Relaxed structures: TiMo2CrB4

Biaxial strain was applied to TiMo2CrB4 in the (100) plane. Positive strain is tensile. Indices refer to the conventional cell of the ordered crystal (Amm2). The atoms and the rest of the lattice relaxed, so that the only stress is the imposed one.

TiMo2CrB4 (Amm2), -2% biaxial strain in the (100) plane, relaxed in PBE:
{"group": "Amm2", "cell": {"a": 6.147, "b": 3.056, "c": 8.165}, "sites": [["B", "2a", 0, 0, 0.5598], ["B", "2b", 0.5, 0, 0.558], ["B", "4c", 0.254, 0, 0.4371], ["Cr", "2b", 0.5, 0, 0.8576], ["Mo", "4c", 0.2549, 0, 0.1487], ["Ti", "2a", 0, 0, 0.853]]}

TiMo2CrB4 (Amm2), -1% biaxial strain in the (100) plane, relaxed in PBE:
{"group": "Amm2", "cell": {"a": 6.112, "b": 3.087, "c": 8.249}, "sites": [["B", "2a", 0, 0, 0.5592], ["B", "2b", 0.5, 0, 0.5578], ["B", "4c", 0.254, 0, 0.4374], ["Cr", "2b", 0.5, 0, 0.8583], ["Mo", "4c", 0.2549, 0, 0.1484], ["Ti", "2a", 0, 0, 0.8531]]}

TiMo2CrB4 (Amm2), +1% biaxial strain in the (100) plane, spin-polarized, relaxed in PBE:
{"group": "Amm2", "cell": {"a": 6.051, "b": 3.15, "c": 8.415}, "sites": [["B", "2a", 0, 0, 0.5582], ["B", "2b", 0.5, 0, 0.5576], ["B", "4c", 0.2541, 0, 0.438], ["Cr", "2b", 0.5, 0, 0.8592], ["Mo", "4c", 0.255, 0, 0.1477], ["Ti", "2a", 0, 0, 0.8535]]}

TiMo2CrB4 (Amm2), +2% biaxial strain in the (100) plane, spin-polarized, relaxed in PBE:
{"group": "Amm2", "cell": {"a": 6.022, "b": 3.181, "c": 8.499}, "sites": [["B", "2a", 0, 0, 0.5576], ["B", "2b", 0.5, 0, 0.5575], ["B", "4c", 0.254, 0, 0.4383], ["Cr", "2b", 0.5, 0, 0.8599], ["Mo", "4c", 0.255, 0, 0.1473], ["Ti", "2a", 0, 0, 0.8537]]}

TiMo2CrB4 (Amm2), +2% biaxial strain in the (100) plane, other dimensions held, spin-polarized, relaxed in PBE:
{"group": "Amm2", "cell": {"a": 6.081, "b": 3.181, "c": 8.499}, "sites": [["B", "2a", 0, 0, 0.558], ["B", "2b", 0.5, 0, 0.5574], ["B", "4c", 0.254, 0, 0.4385], ["Cr", "2b", 0.5, 0, 0.8596], ["Mo", "4c", 0.2551, 0, 0.1471], ["Ti", "2a", 0, 0, 0.8537]]}
